Relaxed structures: C4H7BrINS2

A uniaxial stress strained C4H7BrINS2 along [100]. Positive strain is tensile. The atoms and the rest of the lattice relaxed, so that the only stress is the imposed one.

C4H7BrINS2 (Cc), relaxed in HSE06+D3 (VASP):
{"group": "Cc", "cell": {"a": 15.788, "b": 5.784, "c": 12.429, "beta": 124.49}, "sites": [["Br", "4a", 0.0673, 0.0695, 0.9174], ["C", "4a", 0.3175, 0.3554, 0.8662], ["C", "4a", 0.342, 0.0983, 0.7298], ["C", "4a", 0.4411, 0.0608, 0.9732], ["C", "4a", 0.47, 0.222, 0.0851], ["H", "4a", 0.0075, 0.4793, 0.4707], ["H", "4a", 0.0354, 0.1698, 0.6113], ["H", "4a", 0.2623, 0.1346, 0.6518], ["H", "4a", 0.3538, 0.0881, 0.2367], ["H", "4a", 0.3931, 0.1812, 0.7084], ["H", "4a", 0.4078, 0.102, 0.4777], ["H", "4a", 0.4865, 0.1316, 0.1717], ["I", "4a", 0.1528, 0.2192, 0.331], ["N", "4a", 0.3645, 0.1811, 0.8532], ["S", "4a", 0.2257, 0.4877, 0.2372], ["S", "4a", 0.3602, 0.4091, 0.0256]]}

C4H7BrINS2 (Cc), relaxed in rVV10 (our DFT code):
{"group": "Cc", "cell": {"a": 15.423, "b": 5.831, "c": 12.062, "beta": 124.93}, "sites": [["Br", "4a", 0.0623, 0.0799, 0.9249], ["C", "4a", 0.3169, 0.3564, 0.8629], ["C", "4a", 0.3419, 0.0944, 0.7227], ["C", "4a", 0.4413, 0.0534, 0.9769], ["C", "4a", 0.4729, 0.2151, 0.0935], ["H", "4a", 0.0097, 0.4928, 0.4755], ["H", "4a", 0.0413, 0.1794, 0.621], ["H", "4a", 0.2599, 0.1324, 0.6399], ["H", "4a", 0.3536, 0.0919, 0.2299], ["H", "4a", 0.3961, 0.1773, 0.7032], ["H", "4a", 0.4041, 0.1059, 0.4799], ["H", "4a", 0.4887, 0.1273, 0.1833], ["I", "4a", 0.1496, 0.2088, 0.3268], ["N", "4a", 0.3638, 0.1768, 0.8507], ["S", "4a", 0.2259, 0.4794, 0.226], ["S", "4a", 0.3597, 0.4113, 0.0297]]}

C4H7BrINS2 (Cc), relaxed in r2SCAN+D3(BJ) (our DFT code):
{"group": "Cc", "cell": {"a": 15.343, "b": 5.832, "c": 12.058, "beta": 124.39}, "sites": [["Br", "4a", 0.0613, 0.0732, 0.9187], ["C", "4a", 0.3173, 0.3538, 0.8651], ["C", "4a", 0.3408, 0.0925, 0.7248], ["C", "4a", 0.4424, 0.0566, 0.976], ["C", "4a", 0.473, 0.2173, 0.0914], ["H", "4a", 0.0104, 0.485, 0.473], ["H", "4a", 0.0405, 0.1769, 0.618], ["H", "4a", 0.2578, 0.1204, 0.6457], ["H", "4a", 0.357, 0.0908, 0.235], ["H", "4a", 0.3903, 0.1804, 0.6997], ["H", "4a", 0.4074, 0.1039, 0.4803], ["H", "4a", 0.489, 0.1292, 0.1803], ["I", "4a", 0.1501, 0.2162, 0.327], ["N", "4a", 0.3641, 0.1767, 0.852], ["S", "4a", 0.2256, 0.4869, 0.2303], ["S", "4a", 0.3606, 0.4091, 0.0298]]}

C4H7BrINS2 (Cc), -1.5% uniaxial strain along [100], relaxed in HSE06+D3 (VASP):
{"group": "Cc", "cell": {"a": 15.5, "b": 5.853, "c": 12.346, "beta": 123.71}, "sites": [["Br", "4a", 0.0676, 0.0745, 0.9179], ["C", "4a", 0.3173, 0.3554, 0.8661], ["C", "4a", 0.3422, 0.0965, 0.7303], ["C", "4a", 0.4412, 0.0634, 0.9734], ["C", "4a", 0.4699, 0.2248, 0.0845], ["H", "4a", 0.0085, 0.4783, 0.4705], ["H", "4a", 0.0364, 0.1694, 0.6096], ["H", "4a", 0.2621, 0.1332, 0.6527], ["H", "4a", 0.3534, 0.088, 0.2379], ["H", "4a", 0.3944, 0.1756, 0.7079], ["H", "4a", 0.4071, 0.0965, 0.479], ["H", "4a", 0.4859, 0.1375, 0.1714], ["I", "4a", 0.1522, 0.2188, 0.3305], ["N", "4a", 0.3645, 0.1812, 0.8534], ["S", "4a", 0.2256, 0.4901, 0.237], ["S", "4a", 0.3594, 0.4116, 0.025]]}

C4H7BrINS2 (Cc), -1.5% uniaxial strain along [100], relaxed in rVV10 (our DFT code):
{"group": "Cc", "cell": {"a": 15.195, "b": 5.891, "c": 11.985, "beta": 124.23}, "sites": [["Br", "4a", 0.0628, 0.0849, 0.9253], ["C", "4a", 0.3168, 0.3566, 0.8628], ["C", "4a", 0.3417, 0.0919, 0.723], ["C", "4a", 0.4415, 0.0566, 0.9773], ["C", "4a", 0.4731, 0.2191, 0.093], ["H", "4a", 0.0105, 0.4909, 0.4753], ["H", "4a", 0.042, 0.1771, 0.6189], ["H", "4a", 0.2591, 0.1289, 0.6411], ["H", "4a", 0.3533, 0.0927, 0.2315], ["H", "4a", 0.3962, 0.1716, 0.7015], ["H", "4a", 0.4038, 0.1002, 0.4816], ["H", "4a", 0.4889, 0.1344, 0.1835], ["I", "4a", 0.1491, 0.209, 0.3263], ["N", "4a", 0.3639, 0.1772, 0.851], ["S", "4a", 0.2258, 0.4822, 0.2257], ["S", "4a", 0.3592, 0.4141, 0.0293]]}

C4H7BrINS2 (Cc), -1.5% uniaxial strain along [100], relaxed in r2SCAN+D3(BJ) (our DFT code):
{"group": "Cc", "cell": {"a": 15.16, "b": 5.881, "c": 12.01, "beta": 124.0}, "sites": [["Br", "4a", 0.0617, 0.0769, 0.9193], ["C", "4a", 0.3172, 0.3551, 0.865], ["C", "4a", 0.3412, 0.094, 0.725], ["C", "4a", 0.442, 0.0586, 0.9759], ["C", "4a", 0.4729, 0.2189, 0.0911], ["H", "4a", 0.0105, 0.4853, 0.4729], ["H", "4a", 0.0412, 0.1772, 0.6171], ["H", "4a", 0.2587, 0.1284, 0.6451], ["H", "4a", 0.3541, 0.0891, 0.234], ["H", "4a", 0.394, 0.1752, 0.702], ["H", "4a", 0.4056, 0.0992, 0.4804], ["H", "4a", 0.4886, 0.1327, 0.1803], ["I", "4a", 0.1499, 0.2147, 0.3269], ["N", "4a", 0.3641, 0.1783, 0.852], ["S", "4a", 0.2258, 0.4861, 0.2304], ["S", "4a", 0.3601, 0.4107, 0.0296]]}

C4H7BrINS2 (Cc), -3% uniaxial strain along [100], relaxed in HSE06+D3 (VASP):
{"group": "Cc", "cell": {"a": 15.264, "b": 5.91, "c": 12.279, "beta": 123.07}, "sites": [["Br", "4a", 0.0678, 0.0784, 0.9178], ["C", "4a", 0.3173, 0.3553, 0.8661], ["C", "4a", 0.3421, 0.0945, 0.7307], ["C", "4a", 0.4412, 0.0652, 0.9736], ["C", "4a", 0.47, 0.2269, 0.0841], ["H", "4a", 0.0093, 0.4779, 0.4704], ["H", "4a", 0.0373, 0.1696, 0.6084], ["H", "4a", 0.2609, 0.1272, 0.6542], ["H", "4a", 0.3549, 0.0877, 0.2398], ["H", "4a", 0.3936, 0.1738, 0.7058], ["H", "4a", 0.4064, 0.0922, 0.4801], ["H", "4a", 0.4854, 0.142, 0.1713], ["I", "4a", 0.152, 0.2186, 0.33], ["N", "4a", 0.3646, 0.181, 0.8536], ["S", "4a", 0.2258, 0.4922, 0.2367], ["S", "4a", 0.359, 0.4136, 0.0246]]}

C4H7BrINS2 (Cc), -3% uniaxial strain along [100], relaxed in rVV10 (our DFT code):
{"group": "Cc", "cell": {"a": 14.964, "b": 5.949, "c": 11.931, "beta": 123.58}, "sites": [["Br", "4a", 0.0637, 0.091, 0.9261], ["C", "4a", 0.3166, 0.358, 0.8629], ["C", "4a", 0.3414, 0.0919, 0.7234], ["C", "4a", 0.4417, 0.0605, 0.9772], ["C", "4a", 0.4732, 0.2225, 0.0923], ["H", "4a", 0.0115, 0.4876, 0.4748], ["H", "4a", 0.0429, 0.1755, 0.6175], ["H", "4a", 0.2582, 0.1284, 0.6424], ["H", "4a", 0.3529, 0.0908, 0.2327], ["H", "4a", 0.3962, 0.169, 0.7001], ["H", "4a", 0.4034, 0.0942, 0.4822], ["H", "4a", 0.4884, 0.1397, 0.183], ["I", "4a", 0.1487, 0.2076, 0.3265], ["N", "4a", 0.364, 0.1792, 0.8511], ["S", "4a", 0.2257, 0.4831, 0.2259], ["S", "4a", 0.3587, 0.4168, 0.0289]]}

C4H7BrINS2 (Cc), -3% uniaxial strain along [100], relaxed in r2SCAN+D3(BJ) (our DFT code):
{"group": "Cc", "cell": {"a": 14.93, "b": 5.928, "c": 11.962, "beta": 123.29}, "sites": [["Br", "4a", 0.0621, 0.083, 0.9196], ["C", "4a", 0.317, 0.3553, 0.8652], ["C", "4a", 0.3403, 0.0916, 0.7255], ["C", "4a", 0.443, 0.0621, 0.976], ["C", "4a", 0.4733, 0.2223, 0.0903], ["H", "4a", 0.0124, 0.4804, 0.4723], ["H", "4a", 0.0422, 0.1747, 0.6156], ["H", "4a", 0.256, 0.1174, 0.6482], ["H", "4a", 0.3572, 0.0885, 0.2371], ["H", "4a", 0.39, 0.1761, 0.697], ["H", "4a", 0.407, 0.095, 0.4816], ["H", "4a", 0.4885, 0.1376, 0.1795], ["I", "4a", 0.1493, 0.2141, 0.327], ["N", "4a", 0.3643, 0.1789, 0.8523], ["S", "4a", 0.2255, 0.4888, 0.2307], ["S", "4a", 0.3596, 0.413, 0.0291]]}

C4H7BrINS2 (Cc), -4.5% uniaxial strain along [100], relaxed in HSE06+D3 (VASP):
{"group": "Cc", "cell": {"a": 15.028, "b": 5.97, "c": 12.218, "beta": 122.41}, "sites": [["Br", "4a", 0.0685, 0.0837, 0.9182], ["C", "4a", 0.3171, 0.3565, 0.8661], ["C", "4a", 0.342, 0.0943, 0.7311], ["C", "4a", 0.4414, 0.0684, 0.9736], ["C", "4a", 0.4701, 0.2297, 0.0835], ["H", "4a", 0.0103, 0.4754, 0.47], ["H", "4a", 0.0383, 0.1689, 0.6073], ["H", "4a", 0.2603, 0.1271, 0.6552], ["H", "4a", 0.3545, 0.0862, 0.2407], ["H", "4a", 0.3942, 0.1708, 0.705], ["H", "4a", 0.4059, 0.0869, 0.4807], ["H", "4a", 0.4847, 0.1469, 0.1709], ["I", "4a", 0.1517, 0.2173, 0.3299], ["N", "4a", 0.3647, 0.1824, 0.8537], ["S", "4a", 0.2256, 0.4932, 0.2368], ["S", "4a", 0.3586, 0.4163, 0.0242]]}

C4H7BrINS2 (Cc), -4.5% uniaxial strain along [100], relaxed in rVV10 (our DFT code):
{"group": "Cc", "cell": {"a": 14.733, "b": 6.008, "c": 11.877, "beta": 122.84}, "sites": [["Br", "4a", 0.0649, 0.0976, 0.9272], ["C", "4a", 0.3165, 0.3596, 0.863], ["C", "4a", 0.3411, 0.092, 0.7238], ["C", "4a", 0.442, 0.0648, 0.9771], ["C", "4a", 0.4733, 0.2266, 0.0914], ["H", "4a", 0.0126, 0.4836, 0.4741], ["H", "4a", 0.0437, 0.1731, 0.6158], ["H", "4a", 0.2573, 0.1278, 0.6439], ["H", "4a", 0.3525, 0.0891, 0.2341], ["H", "4a", 0.3963, 0.1661, 0.6987], ["H", "4a", 0.4032, 0.0879, 0.483], ["H", "4a", 0.4879, 0.1459, 0.1822], ["I", "4a", 0.1485, 0.2058, 0.3269], ["N", "4a", 0.3642, 0.1814, 0.8513], ["S", "4a", 0.2255, 0.484, 0.2263], ["S", "4a", 0.3582, 0.4201, 0.0284]]}

C4H7BrINS2 (Cc), -4.5% uniaxial strain along [100], relaxed in r2SCAN+D3(BJ) (our DFT code):
{"group": "Cc", "cell": {"a": 14.699, "b": 5.983, "c": 11.906, "beta": 122.57}, "sites": [["Br", "4a", 0.063, 0.089, 0.9203], ["C", "4a", 0.3169, 0.3563, 0.8653], ["C", "4a", 0.34, 0.0907, 0.726], ["C", "4a", 0.4433, 0.0656, 0.976], ["C", "4a", 0.4734, 0.2259, 0.0895], ["H", "4a", 0.0134, 0.4777, 0.4717], ["H", "4a", 0.0431, 0.1727, 0.6137], ["H", "4a", 0.255, 0.1154, 0.6499], ["H", "4a", 0.3571, 0.0878, 0.2386], ["H", "4a", 0.3897, 0.1727, 0.6955], ["H", "4a", 0.4067, 0.0894, 0.4825], ["H", "4a", 0.4882, 0.1435, 0.1789], ["I", "4a", 0.1491, 0.2129, 0.3271], ["N", "4a", 0.3645, 0.1802, 0.8525], ["S", "4a", 0.2252, 0.4903, 0.2309], ["S", "4a", 0.3591, 0.4158, 0.0286]]}

C4H7BrINS2 (Cc), -4.5% uniaxial strain along [100], other dimensions held, relaxed in HSE06+D3 (VASP):
{"group": "Cc", "cell": {"a": 15.027, "b": 5.797, "c": 12.24, "beta": 123.05}, "sites": [["Br", "4a", 0.0669, 0.086, 0.9197], ["C", "4a", 0.3159, 0.3556, 0.8645], ["C", "4a", 0.3434, 0.0901, 0.7309], ["C", "4a", 0.442, 0.0616, 0.9747], ["C", "4a", 0.4695, 0.2274, 0.0843], ["H", "4a", 0.0119, 0.4814, 0.473], ["H", "4a", 0.0376, 0.1658, 0.6091], ["H", "4a", 0.26, 0.1145, 0.6544], ["H", "4a", 0.3609, 0.0938, 0.2422], ["H", "4a", 0.3932, 0.1778, 0.7042], ["H", "4a", 0.4068, 0.0992, 0.481], ["H", "4a", 0.4847, 0.1418, 0.1719], ["I", "4a", 0.1496, 0.2142, 0.3274], ["N", "4a", 0.3649, 0.1782, 0.8535], ["S", "4a", 0.2242, 0.4904, 0.2335], ["S", "4a", 0.356, 0.4156, 0.0226]]}

C4H7BrINS2 (Cc), -4.5% uniaxial strain along [100], other dimensions held, relaxed in rVV10 (our DFT code):
{"group": "Cc", "cell": {"a": 14.732, "b": 5.831, "c": 11.887, "beta": 123.72}, "sites": [["Br", "4a", 0.0627, 0.0948, 0.9278], ["C", "4a", 0.3153, 0.3581, 0.8614], ["C", "4a", 0.3425, 0.0881, 0.7232], ["C", "4a", 0.4424, 0.0557, 0.9782], ["C", "4a", 0.4728, 0.2214, 0.0929], ["H", "4a", 0.0141, 0.4913, 0.4774], ["H", "4a", 0.0435, 0.1736, 0.619], ["H", "4a", 0.2574, 0.1213, 0.6413], ["H", "4a", 0.3564, 0.0976, 0.2334], ["H", "4a", 0.3975, 0.1709, 0.7003], ["H", "4a", 0.4039, 0.103, 0.4828], ["H", "4a", 0.488, 0.1373, 0.1839], ["I", "4a", 0.1467, 0.2043, 0.3244], ["N", "4a", 0.364, 0.1757, 0.8509], ["S", "4a", 0.2247, 0.4799, 0.2227], ["S", "4a", 0.3558, 0.4179, 0.0273]]}

C4H7BrINS2 (Cc), -4.5% uniaxial strain along [100], other dimensions held, relaxed in r2SCAN+D3(BJ) (our DFT code):
{"group": "Cc", "cell": {"a": 14.698, "b": 5.822, "c": 11.908, "beta": 123.43}, "sites": [["Br", "4a", 0.0611, 0.0885, 0.9216], ["C", "4a", 0.3159, 0.3555, 0.8639], ["C", "4a", 0.341, 0.0878, 0.725], ["C", "4a", 0.4437, 0.0576, 0.977], ["C", "4a", 0.4731, 0.2208, 0.0912], ["H", "4a", 0.015, 0.4842, 0.4748], ["H", "4a", 0.0431, 0.1736, 0.6174], ["H", "4a", 0.2548, 0.1092, 0.647], ["H", "4a", 0.3606, 0.0944, 0.2377], ["H", "4a", 0.3902, 0.1779, 0.696], ["H", "4a", 0.4073, 0.103, 0.482], ["H", "4a", 0.4883, 0.1348, 0.1807], ["I", "4a", 0.1476, 0.2099, 0.3252], ["N", "4a", 0.3643, 0.1757, 0.8521], ["S", "4a", 0.2246, 0.4854, 0.2276], ["S", "4a", 0.3571, 0.4137, 0.0279]]}
